Relaxed structures: Ga2Al2N3As

A uniaxial stress strained Ga2Al2N3As along [100]. Positive strain is tensile. Indices refer to the conventional cell of the ordered crystal (Pm). The atoms and the rest of the lattice relaxed, so that the only stress is the imposed one.

Ga2Al2N3As (Pm), relaxed in PBEsol (VASP):
{"group": "Pm", "cell": {"a": 5.478, "b": 3.34, "c": 5.844, "beta": 90.03}, "sites": [["Al", "1a", 0.4683, 0, 0.1216], ["Al", "1b", 0.0765, 0.5, 0.3325], ["As", "1b", 0.6405, 0.5, 0.3399], ["Ga", "1a", 0.9807, 0, 0.8334], ["Ga", "1b", 0.4768, 0.5, 0.7042], ["N", "1a", 0.1285, 0, 0.1571], ["N", "1a", 0.614, 0, 0.8368], ["N", "1b", 0.1147, 0.5, 0.6747]]}

Ga2Al2N3As (Pm), -2% uniaxial strain along [100], relaxed in PBEsol (VASP):
{"group": "Pm", "cell": {"a": 5.368, "b": 3.356, "c": 5.871, "beta": 90.08}, "sites": [["Al", "1a", 0.4709, 0, 0.1219], ["Al", "1b", 0.0808, 0.5, 0.3314], ["As", "1b", 0.6379, 0.5, 0.3411], ["Ga", "1a", 0.982, 0, 0.833], ["Ga", "1b", 0.4776, 0.5, 0.7055], ["N", "1a", 0.1257, 0, 0.1558], ["N", "1a", 0.6128, 0, 0.8365], ["N", "1b", 0.1123, 0.5, 0.6747]]}

Ga2Al2N3As (Pm), -1% uniaxial strain along [100], relaxed in PBEsol (VASP):
{"group": "Pm", "cell": {"a": 5.423, "b": 3.348, "c": 5.856, "beta": 90.06}, "sites": [["Al", "1a", 0.4695, 0, 0.1218], ["Al", "1b", 0.0786, 0.5, 0.332], ["As", "1b", 0.6392, 0.5, 0.3404], ["Ga", "1a", 0.9813, 0, 0.8332], ["Ga", "1b", 0.4772, 0.5, 0.7048], ["N", "1a", 0.1271, 0, 0.1564], ["N", "1a", 0.6135, 0, 0.8366], ["N", "1b", 0.1136, 0.5, 0.6747]]}

Ga2Al2N3As (Pm), +1% uniaxial strain along [100], relaxed in PBEsol (VASP):
{"group": "Pm", "cell": {"a": 5.533, "b": 3.331, "c": 5.833, "beta": 90.01}, "sites": [["Al", "1a", 0.467, 0, 0.8786], ["Al", "1b", 0.0747, 0.5, 0.667], ["As", "1b", 0.6418, 0.5, 0.6606], ["Ga", "1a", 0.9802, 0, 0.1665], ["Ga", "1b", 0.4764, 0.5, 0.2965], ["N", "1a", 0.1298, 0, 0.8423], ["N", "1a", 0.6144, 0, 0.1631], ["N", "1b", 0.1157, 0.5, 0.3254]]}

Ga2Al2N3As (Pm), +2% uniaxial strain along [100], relaxed in PBEsol (VASP):
{"group": "Pm", "cell": {"a": 5.588, "b": 3.323, "c": 5.823, "beta": 90.04}, "sites": [["Al", "1a", 0.4659, 0, 0.8787], ["Al", "1b", 0.0729, 0.5, 0.6666], ["As", "1b", 0.643, 0.5, 0.661], ["Ga", "1a", 0.9799, 0, 0.1665], ["Ga", "1b", 0.4762, 0.5, 0.297], ["N", "1a", 0.131, 0, 0.8417], ["N", "1a", 0.6145, 0, 0.1629], ["N", "1b", 0.1166, 0.5, 0.3255]]}

Ga2Al2N3As (Pm), +2% uniaxial strain along [100], other dimensions held, relaxed in PBEsol (VASP):
{"group": "Pm", "cell": {"a": 5.588, "b": 3.34, "c": 5.844, "beta": 90.03}, "sites": [["Al", "1a", 0.4663, 0, 0.1213], ["Al", "1b", 0.073, 0.5, 0.3331], ["As", "1b", 0.6422, 0.5, 0.3389], ["Ga", "1a", 0.9803, 0, 0.8335], ["Ga", "1b", 0.4765, 0.5, 0.703], ["N", "1a", 0.131, 0, 0.1585], ["N", "1a", 0.6141, 0, 0.8372], ["N", "1b", 0.1165, 0.5, 0.6744]]}
